Computed properties of RhPtPd4 (C2/m)

The starting structure is a calculated one from the Alexandria database (agm005751426).

How was it computed?
Structure relaxed by r2SCAN in our DFT code. Also run on that structure: the hybrid HSE06 (our DFT code). Relaxed separately: PBEsol (our DFT code).

Computing times, on virtual CPUs of a shared AMD EPYC server
Method | k-points | One run
r2SCAN (our DFT code) | 5×5×8 | 2.1 min on 1 CPU
r2SCAN (VASP) | 5×5×8 | not given
PBEsol (our DFT code) | 5×5×8 | 91 s on 1 CPU
TM (VASP) | 5×5×8 | not given
r2SCAN+SOC (our DFT code) | 5×5×8 | 78 s on 4 CPUs
HSE06 (our DFT code) | 5×5×8 | 2 min on 8 CPUs
HSE12 (our DFT code) | 5×5×8 | 2.4 min on 8 CPUs
PBEsol+DMFT (w2dynamics) | 8×6×6 | not given
One run is the wall time to compute the 12-atom cell from scratch, at fixed geometry with those k-points, plus any analysis of its bands, orbitals and charges, which differs between methods. DMFT's k-points and times are for primitive cells, which can have fewer atoms, and one run covers its bands and all the iterations of its loop.

HSE06 tends to make a metal's bands too wide and its moments too large, so a GGA is often nearer to measurement. The density of states is a broadened average over interpolated bands, and can be 20% or more from the value at the Fermi level itself.

Where are the atoms?
data_RhPtPd4
_symmetry_space_group_name_H-M 'C2/m'
_symmetry_Int_Tables_number 12
_cell_length_a 10.319
_cell_length_b 8.16
_cell_length_c 4.756
_cell_angle_alpha 90
_cell_angle_beta 117.2
_cell_angle_gamma 90
loop_
_atom_site_label
_atom_site_fract_x
_atom_site_fract_y
_atom_site_fract_z
Rh1 0.878 0 0.0287
Pd1 0.1245 0.164 0.4652
Pd2 0.3742 0.1671 0.0341
Pt1 0.3732 0 0.5269

What does the calculation predict?
Formation energy (eV/atom): r2SCAN gives 0.080, PBEsol gives 0.078
Volume per atom (Å³): r2SCAN gives 14.84, PBEsol gives 14.51
Bulk modulus (GPa): PBEsol gives 229
Density of states within 0.4 eV of E_F (states/eV per atom): r2SCAN gives 1.75, HSE06 gives 1.25, PBEsol gives 1.80
Shear modulus (GPa): PBEsol gives 60
Debye temperature from elasticity (K): PBEsol gives 287

It has no band gap in r2SCAN, and the states at the Fermi level are mainly Pd d and Rh d. It has none in HSE06 or HSE12 either. Dynamical mean-field theory (PBEsol+DMFT in w2dynamics; U = 5.1 eV and J = 0.7 eV on Pd d; U = 4.5 eV and J = 0.67 eV on Rh d) describes the paramagnet at 600 K. Such results depend on U and J. The paramagnet is a Fermi liquid. It has a mass enhancement of 1.3 and no large unscreened d moment.

What is known of its stability?
At 0 K, PBEsol finds no imaginary vibration at the zone centre. In r2SCAN it is unstable against its elements.